MgV2S2O4 (C2/m)

MgV2S2O4 was built from MgV2O6 (C2/m) by replacing 33.3% of the O by S in an ordered pattern.

How was it computed?
The geometry is from r2SCAN (our DFT code, 500 eV cutoff) under symmetry constraints. Single-point runs followed with the hybrid HSE06 (VASP). Values from PBEsol (our DFT code) follow a separate relaxation.

Computing times, on virtual CPUs of a shared Intel Xeon server
Method | k-points | One run
r2SCAN (our DFT code) | 8×8×4 | 1.9 min on 1 CPU
PBEsol (our DFT code) | 8×8×4 | 78 s on 1 CPU
SCAN (VASP) | 8×8×4 | not given
HLE17 (VASP) | 8×8×4 | not given
r2SCAN0 (VASP) | 4×4×2 | not given
HSE06 (VASP) | 4×4×2 | not given
PBEsol+DMFT (w2dynamics) | 10×10×4 | not given
One run is the wall time to compute the 9-atom cell from scratch, at fixed geometry with those k-points, plus any analysis of its bands, orbitals and charges, which differs between methods. DMFT's k-points and times are for primitive cells, which can have fewer atoms, and one run covers its bands and all the iterations of its loop.

The formation energy's elemental references include the S8 molecule.

Where are the atoms?
data_MgV2S2O4
_symmetry_space_group_name_H-M 'C2/m'
_symmetry_Int_Tables_number 12
_cell_length_a 11.257
_cell_length_b 3.488
_cell_length_c 7.746
_cell_angle_alpha 90
_cell_angle_beta 109.32
_cell_angle_gamma 90
loop_
_atom_site_label
_atom_site_fract_x
_atom_site_fract_y
_atom_site_fract_z
S1 0.1021 0 0.7433
O1 0.2275 0 0.3967
O2 0.6073 0 0.1318
Mg1 0 0 0
V1 0.2658 0 0.6764

What does the calculation predict?
Property | r2SCAN | HSE06 | PBEsol
Band gap (eV) | 1.52 | 2.39 | 1.26
Formation energy (eV/atom) | −2.051 | n/a | −1.884
Volume per atom (Å³) | 15.94 | n/a | 15.71
Mean static permittivity | n/a | n/a | 13.9

In r2SCAN the gap is indirect; the valence edge is mainly S p; the conduction edge is mainly V d. r2SCAN0 typically makes a semiconductor's gap 0.7 eV too wide. The hybrid r2SCAN0 in the program VASP disagrees on the band gap, giving 3.24 eV. Dynamical mean-field theory (PBEsol+DMFT in w2dynamics; U = 5.8 eV and J = 0.64 eV on V d; a static U of 8 eV on O p and 3 eV on S p) describes the paramagnet at 600 K. Such results depend on U and J, and a gap is typically 0.6 eV off. The paramagnet is an insulator, whose states are 24% V d just below the gap and 77% just above. It has a gap of about 1.3 eV and no large unscreened d moment.

What is known of its stability?
At 0 K, r2SCAN finds no imaginary vibration at the zone centre. Its r2SCAN energy of mixing from MgV2O6 and MgV2S6 in the C2/m structure is +11 meV/atom.